Relaxed structures: Cs2SrMgBi2

In Cs2SrMgBi2, one Mg atom in 4 was replaced by Li, Al or Ag. All runs used one cell of 24 atoms, in which the atoms and the lattice relaxed.

Cs2SrMgBi2 (P-4m2), relaxed in r2SCAN+D4:
{"group": "P-4m2", "cell": {"a": 5.382, "c": 9.101}, "sites": [["Bi", "2g", 0, 0.5, 0.8028], ["Cs", "2g", 0, 0.5, 0.3592], ["Mg", "1b", 0.5, 0.5, 0], ["Sr", "1a", 0, 0, 0]]}

Li substituting for Mg in Cs2SrMgBi2 (P-4m2), 1 in 4, spin-polarized, relaxed in r2SCAN:
{"group": "I-4m2", "cell": {"a": 10.882, "c": 18.186}, "sites": [["Bi", "8i", 0, 0.2485, 0.5996], ["Bi", "8i", 0, 0.2609, 0.0967], ["Cs", "8i", 0, 0.2479, 0.8237], ["Cs", "8i", 0, 0.2482, 0.319], ["Li", "2a", 0, 0, 0], ["Mg", "2b", 0, 0, 0.5], ["Mg", "4f", 0, 0.5, 0.0028], ["Sr", "8g", 0.2478, 0.2478, 0.5]]}

Li substituting for Mg in Cs2SrMgBi2 (P-4m2), 1 in 4, spin-polarized, relaxed in PBEsol:
{"group": "I-4m2", "cell": {"a": 10.701, "c": 17.947}, "sites": [["Bi", "8i", 0, 0.2499, 0.6006], ["Bi", "8i", 0, 0.2595, 0.1], ["Cs", "8i", 0, 0.2473, 0.8237], ["Cs", "8i", 0, 0.2491, 0.32], ["Li", "2a", 0, 0, 0], ["Mg", "2b", 0, 0, 0.5], ["Mg", "4f", 0, 0.5, 0.0032], ["Sr", "8g", 0.2496, 0.2496, 0.5]]}

Li substituting for Mg in Cs2SrMgBi2 (P-4m2), 1 in 4, spin-polarized, relaxed in r2SCAN+D4:
{"group": "I-4m2", "cell": {"a": 10.845, "c": 18.101}, "sites": [["Bi", "8i", 0, 0.2486, 0.5999], ["Bi", "8i", 0, 0.2606, 0.0971], ["Cs", "8i", 0, 0.2476, 0.8234], ["Cs", "8i", 0, 0.2483, 0.3187], ["Li", "2a", 0, 0, 0], ["Mg", "2b", 0, 0, 0.5], ["Mg", "4f", 0, 0.5, 0.0027], ["Sr", "8g", 0.2479, 0.2479, 0.5]]}

Li substituting for Mg in Cs2SrMgBi2 (P-4m2), 1 in 4, spin-polarized, relaxed in HSE06:
{"group": "I-4m2", "cell": {"a": 10.873, "c": 18.228}, "sites": [["Bi", "8i", 0, 0.2485, 0.5997], ["Bi", "8i", 0, 0.2612, 0.0963], ["Cs", "8i", 0, 0.2479, 0.3202], ["Cs", "8i", 0, 0.2484, 0.8245], ["Li", "2a", 0, 0, 0], ["Mg", "2b", 0, 0, 0.5], ["Mg", "4f", 0, 0.5, 0.0015], ["Sr", "8g", 0.2473, 0.2473, 0.5]]}

Al substituting for Mg in Cs2SrMgBi2 (P-4m2), 1 in 4, relaxed in r2SCAN:
{"group": "I-4m2", "cell": {"a": 10.816, "c": 18.294}, "sites": [["Al", "2a", 0, 0, 0], ["Bi", "8i", 0, 0.248, 0.0975], ["Bi", "8i", 0, 0.2503, 0.5976], ["Cs", "8i", 0, 0.2475, 0.3209], ["Cs", "8i", 0, 0.2493, 0.8219], ["Mg", "2b", 0, 0, 0.5], ["Mg", "4f", 0, 0.5, 0.0014], ["Sr", "8g", 0.2495, 0.2495, 0]]}

Al substituting for Mg in Cs2SrMgBi2 (P-4m2), 1 in 4, relaxed in PBEsol:
{"group": "I-4m2", "cell": {"a": 10.673, "c": 17.965}, "sites": [["Al", "2a", 0, 0, 0], ["Bi", "8i", 0, 0.2443, 0.0983], ["Bi", "8i", 0, 0.2498, 0.5997], ["Cs", "8i", 0, 0.2483, 0.3216], ["Cs", "8i", 0, 0.2501, 0.8225], ["Mg", "2b", 0, 0, 0.5], ["Mg", "4f", 0, 0.5, 0.001], ["Sr", "8g", 0.25, 0.25, 0.5]]}

Al substituting for Mg in Cs2SrMgBi2 (P-4m2), 1 in 4, relaxed in r2SCAN+D4:
{"group": "I-4m2", "cell": {"a": 10.774, "c": 18.215}, "sites": [["Al", "2a", 0, 0, 0], ["Bi", "8i", 0, 0.2483, 0.0982], ["Bi", "8i", 0, 0.2504, 0.598], ["Cs", "8i", 0, 0.2475, 0.3205], ["Cs", "8i", 0, 0.2493, 0.8213], ["Mg", "2b", 0, 0, 0.5], ["Mg", "4f", 0, 0.5, 0.0013], ["Sr", "8g", 0.2493, 0.2493, 0]]}

Al substituting for Mg in Cs2SrMgBi2 (P-4m2), 1 in 4, relaxed in HSE06:
{"group": "I-4m2", "cell": {"a": 10.81, "c": 18.339}, "sites": [["Al", "2a", 0, 0, 0], ["Bi", "8i", 0, 0.2452, 0.0966], ["Bi", "8i", 0, 0.25, 0.5976], ["Cs", "8i", 0, 0.2479, 0.322], ["Cs", "8i", 0, 0.2499, 0.823], ["Mg", "2b", 0, 0, 0.5], ["Mg", "4f", 0, 0.5, 0.001], ["Sr", "8g", 0.2499, 0.2499, 0]]}

Ag substituting for Mg in Cs2SrMgBi2 (P-4m2), 1 in 4, spin-polarized, relaxed in r2SCAN:
{"group": "I-4m2", "cell": {"a": 10.794, "c": 18.249}, "sites": [["Ag", "2a", 0, 0, 0], ["Bi", "8i", 0, 0.2506, 0.598], ["Bi", "8i", 0, 0.2562, 0.0989], ["Cs", "8i", 0, 0.2457, 0.8235], ["Cs", "8i", 0, 0.2464, 0.3206], ["Mg", "2b", 0, 0, 0.5], ["Mg", "4f", 0, 0.5, 0.0023], ["Sr", "8g", 0.2483, 0.2483, 0]]}

Ag substituting for Mg in Cs2SrMgBi2 (P-4m2), 1 in 4, spin-polarized, relaxed in PBEsol:
{"group": "I-4m2", "cell": {"a": 10.603, "c": 18.018}, "sites": [["Ag", "2a", 0, 0, 0], ["Bi", "8i", 0, 0.2516, 0.5989], ["Bi", "8i", 0, 0.2519, 0.1019], ["Cs", "8i", 0, 0.2464, 0.8231], ["Cs", "8i", 0, 0.2472, 0.3217], ["Mg", "2b", 0, 0, 0.5], ["Mg", "4f", 0, 0.5, 0.0032], ["Sr", "8g", 0.2464, 0.2464, 0]]}

Ag substituting for Mg in Cs2SrMgBi2 (P-4m2), 1 in 4, spin-polarized, relaxed in r2SCAN+D4:
{"group": "I-4m2", "cell": {"a": 10.748, "c": 18.174}, "sites": [["Ag", "2a", 0, 0, 0], ["Bi", "8i", 0, 0.2508, 0.5984], ["Bi", "8i", 0, 0.2561, 0.0996], ["Cs", "8i", 0, 0.2457, 0.8228], ["Cs", "8i", 0, 0.2462, 0.3202], ["Mg", "2b", 0, 0, 0.5], ["Mg", "4f", 0, 0.5, 0.0023], ["Sr", "8g", 0.2481, 0.2481, 0]]}

Ag substituting for Mg in Cs2SrMgBi2 (P-4m2), 1 in 4, spin-polarized, relaxed in HSE06:
{"group": "I-4m2", "cell": {"a": 10.815, "c": 18.243}, "sites": [["Ag", "2a", 0, 0, 0], ["Bi", "8i", 0, 0.2499, 0.5984], ["Bi", "8i", 0, 0.2563, 0.0974], ["Cs", "8i", 0, 0.2464, 0.3217], ["Cs", "8i", 0, 0.2465, 0.8245], ["Mg", "2b", 0, 0, 0.5], ["Mg", "4f", 0, 0.5, 0.0013], ["Sr", "8g", 0.2499, 0.2499, 0]]}
